FeCo2MoO6 (R3)

The starting structure is that of Mn2FeWO6 (R3), with Mn replaced by Co, and W replaced by Mo.

Method
VASP relaxed the atoms and the lattice in PBE+U, with PBE PAW potentials (O, Fe_pv, Co, Mo_pv), a 520 eV cutoff, Gaussian smearing of 0.05 eV, U = 5.3 eV on Fe d, U = 3.32 eV on Co d, U = 4.38 eV on Mo d and 5×5×5 k-points along the computed cell's own vectors. r2SCAN was run once at that geometry, with no U, from the same starting spins. The spins are collinear and spin–orbit coupling is left out, so no moment has an orbital part. An atom's moment is the part within a sphere round it, so the atoms' moments needn't add up to the cell's. In a test, such moments on V to Ni lay typically 0.2 to 0.4 μB from measured ordered moments. In a test, a search of spin orders like the one below ended with antiparallel spins for three in four known antiferromagnets, and with parallel ones for seven in eight ferromagnets.

Computing times, on virtual CPUs of a shared Intel Xeon server
Method | k-points | Work | Runs | Total CPU time
PBE+U (VASP) | 5×5×5 | 1 cell of 10 atoms, relaxed | 11 | 49 min
r2SCAN (VASP) | 5×5×5 | 1 cell of 10 atoms, fixed geometry | 1 | 68 min
A total includes any relaxation, mostly from another method's geometry, and further runs for band edges, spin states, other properties or references, whose cells and meshes can differ.

The PBE+U formation energy is against the pure elements, each relaxed by the same method but with no U on Fe, Co or Mo. It includes the fitted corrections of Wang et al. (2021) that the Materials Project uses: −0.687 eV for each O, −2.256 eV for each Fe, −1.638 eV for each Co and −3.202 eV for each Mo. In a test on known compounds, such values lay typically 0.05 eV per atom from measured enthalpies, and over 0.18 in one case of ten. It doesn't show whether the crystal is stable against other compounds.

Structure
The crystal is trigonal, R3 (No. 146, hexagonal axes), with a = 5.138 Å, c = 14.063 Å. These and the sites are of the conventional cell, and the computed one has 10 atoms.

Element | Site | Position | Spin moment in PBE+U (μB) | Spin moment in r2SCAN (μB)
O | 9b | 0.6576, 0.0263, 0.2303 | 0.13 | 0.12
O | 9b | 0.0240, 0.3529, 0.0661 | 0.16 | 0.10
Fe | 3a | 0, 0, 0.5000 | 4.25 | 4.00
Co | 3a | 0, 0, 0.7891 | 2.97 | 2.69
Co | 3a | 0, 0, 0.2917 | −2.60 | −2.53
Mo | 3a | 0, 0, 0.9939 | −1.63 | −0.90

Results
Net spin moment of the 10-atom cell: PBE+U gives 4.00 μB, r2SCAN gives 4.00 μB
Formation energy: PBE+U gives −1.576 eV/atom
Volume: PBE+U gives 10.72 Å³ per atom

In PBE+U the state given has antiparallel spins that don't cancel, and a gap at the computed k-points. Its spins started with sizes of 5 μB on Fe, 4 μB on Co and 1 μB on Mo. The crystal was first relaxed from a start with parallel spins, and two other patterns of signs were then tried at that geometry. The lower lay 34 meV per atom of Co, Fe or Mo below the first state, so it was relaxed in its turn and is the one given. The first had antiparallel spins that don't cancel, with a net moment of 10.00 μB for this cell. An order that wasn't tried may lie lower. The relaxation kept the symmetry of the atoms and their starting spins. Any distortions of under 0.02 Å were then averaged out. r2SCAN reached another spin state than PBE+U did.